Co2Pt5RuSi8 (Cm)

This crystal was built from Co2Pt5NiSi8 (Cm; itself made from PtSi by substitution) by replacing Ni by Ru.

How was it computed?
The geometry is from PBEsol (VASP, 450 eV cutoff) under symmetry constraints. Values from the machine-learned potential MACE-MPA-0 follow a separate relaxation.

Computing times, on virtual CPUs of a shared Intel Xeon server
Method | k-points | One run
PBEsol (VASP) | 6×6×6 | 2.3 min on 6 CPUs
r2SCAN (VASP) | 6×6×6 | 6.3 min on 12 CPUs
MACE-MPA-0 | n/a | under 1 s on 1 CPU
One run is the wall time to compute the 16-atom cell from scratch, at fixed geometry with those k-points, plus any analysis of its bands, orbitals and charges, which differs between methods.

The properties listed below are for a state with no moment on Co. The density of states is a broadened average over interpolated bands, and can be 20% or more from the value at the Fermi level itself.

Where are the atoms?
The crystal is monoclinic (Cm). Its primitive cell in extended XYZ format, in Å:
16
Lattice="5.9874 -0.0073 3.4354 5.9874 -0.0073 -3.4354 -0.007 5.3726 0" pbc="T T T"
Si 6.896 1.652 -1.613
Si 1.952 3.677 0
Si 5.046 4.417 -1.649
Si 4.145 0.984 0
Si 6.896 1.652 1.613
Si 7.78 3.634 0
Si 5.046 4.417 1.649
Si 10.098 0.873 0
Co 5.679 2.706 0
Co 6.263 0.011 0
Ru 0.323 0.022 0
Pt 3.339 2.692 -1.715
Pt 8.63 -0.003 1.686
Pt 3.339 2.692 1.715
Pt 11.692 2.696 0
Pt 8.63 -0.003 -1.686

What does the calculation predict?
Property | Method and value
Formation energy (eV/atom) | PBEsol gives −0.732, MACE-MPA-0 gives −0.648
Volume per atom (Å³) | PBEsol gives 13.81, MACE-MPA-0 gives 14.27
Bulk modulus (GPa) | MACE-MPA-0 gives 190
Density of states within 0.4 eV of E_F (states/eV per atom) | PBEsol gives 0.25

It has no band gap in PBEsol, and the states at the Fermi level are mainly Co d and Pt d.

What is known of its stability?
At 0 K, MACE-MPA-0 finds no imaginary vibration in a supercell of 32 atoms.